Computed properties of Cu2CoSiSe4 (Pmn21)

This crystal was derived from Cu2MnSiSe4 (Pmn21) by replacing Mn by Co.

Structure relaxed by PBEsol in the program VASP. Relaxed separately: the machine-learned potential MACE-MPA-0.

Computing times, on virtual CPUs of a shared Intel Xeon server
Method | k-points | One run
PBEsol (VASP) | 4×4×5 | not given
HSE06 (VASP) | 2×3×3 | not given
MACE-MPA-0 | n/a | under 1 s on 1 CPU
PBEsol+DMFT (w2dynamics) | 6×6×4 | 11 min on 16 CPUs
One run is the wall time to compute the 16-atom cell from scratch, at fixed geometry with those k-points, plus any analysis of its bands, orbitals and charges, which differs between methods. DMFT's k-points and times are for primitive cells, which can have fewer atoms, and one run covers its bands and all the iterations of its loop.

The density of states is a broadened average over interpolated bands, and can be 20% or more from the value at the Fermi level itself. Bulk Cu2CoSiSe4 was computed with parallel spins. At its relaxed geometry under PBEsol, one antiparallel start ends about 25 meV per magnetic atom lower, so the moment, gap and stability given are not the ground state's.

Property | PBEsol | MACE-MPA-0
Formation energy (eV/atom) | −0.200 | −0.240
Spin moment per atom (μB) | 0.35 | n/a
Volume per atom (Å³) | 20.10 | 21.16
Bulk modulus (GPa) | n/a | 62
Density of states within 0.4 eV of E_F (states/eV per atom) | 0.45 | n/a

It has no band gap in PBEsol, and the states at the Fermi level are mainly Co d. Dynamical mean-field theory (PBEsol+DMFT in w2dynamics; U = 7.3 eV and J = 0.88 eV on Co d; a static U of 3 eV on Se p) describes the paramagnet at 600 K. Such results depend on U and J, and a gap is typically 0.6 eV off. The paramagnet is an insulator, whose states are 29% Co d just below the gap and 34% just above. It has a gap of about 1.5 eV and unscreened d moments of up to 2.8 μB.

At 0 K, MACE-MPA-0 finds no imaginary vibration in a supercell of 64 atoms.

{"space_group": "Pmn21 (No. 31)", "abc_angstrom": [7.637, 6.619, 6.361], "angles": [90, 90, 90], "sites": [["Si", "2a", 0, 0.6676, 0.4894], ["Co", "2a", 0, 0.3411, 0.9855], ["Cu", "4b", 0.2477, 0.1759, 0.4998], ["Se", "2a", 0, 0.6692, 0.8552], ["Se", "2a", 0, 0.3431, 0.3566], ["Se", "4b", 0.2508, 0.164, 0.8716]]}